Crystal record: Y2ZrSb3 (I4/mmm)

The starting structure is a calculated one from the Alexandria database (agm005834940).

Method
r2SCAN: meta-GGA DFT (our DFT code), gave the structure
PBEsol: plane-wave DFT (our DFT code), relaxed for itself
MACE-MPA-0: machine-learned potential, relaxed for itself

Computing times, on virtual CPUs of a shared Intel Xeon server
Method | k-points | One run
r2SCAN (our DFT code) | 9×9×9 | 1.7 min on 1 CPU
r2SCAN (VASP) | 9×9×9 | not given
PBEsol (our DFT code) | 9×9×9 | 59 s on 1 CPU
r2SCAN+SOC (our DFT code) | 9×9×9 | 1.8 min on 2 CPUs
HSE06 (our DFT code) | 9×9×9 | 42 s on 16 CPUs
MACE-MPA-0 | n/a | under 1 s on 1 CPU
One run is the wall time to compute the 6-atom cell from scratch, at fixed geometry with those k-points, plus any analysis of its bands, orbitals and charges, which differs between methods.

The density of states is a broadened average over interpolated bands, and can be 20% or more from the value at the Fermi level itself.

Structure
data_Y2ZrSb3
_symmetry_space_group_name_H-M 'I4/mmm'
_symmetry_Int_Tables_number 139
_cell_length_a 4.299
_cell_length_b 4.299
_cell_length_c 18.185
_cell_angle_alpha 90
_cell_angle_beta 90
_cell_angle_gamma 90
loop_
_atom_site_label
_atom_site_fract_x
_atom_site_fract_y
_atom_site_fract_z
Y1 0 0 0.3324
Zr1 0 0 0
Sb1 0 0 0.5
Sb2 0 0 0.1621

Stability
At 0 K, PBEsol finds no imaginary vibration at the zone centre.

Properties
Formation energy (eV/atom): r2SCAN gives −1.152, PBEsol gives −0.991, MACE-MPA-0 gives −0.944
Volume per atom (Å³): r2SCAN gives 28.00, PBEsol gives 26.87, MACE-MPA-0 gives 28.00
Bulk modulus (GPa): PBEsol gives 76, MACE-MPA-0 gives 66
Density of states at E_F (states/eV per atom): r2SCAN gives 0.36, PBEsol gives 0.37
Shear modulus (GPa): PBEsol gives 42, MACE-MPA-0 gives 40
Debye temperature from elasticity (K): PBEsol gives 279, MACE-MPA-0 gives 273
Highest phonon at Γ (cm⁻¹): PBEsol gives 197, MACE-MPA-0 gives 179

It has no band gap in r2SCAN, and the states at the Fermi level are mainly Zr d and Y d. It has none in HSE06 either.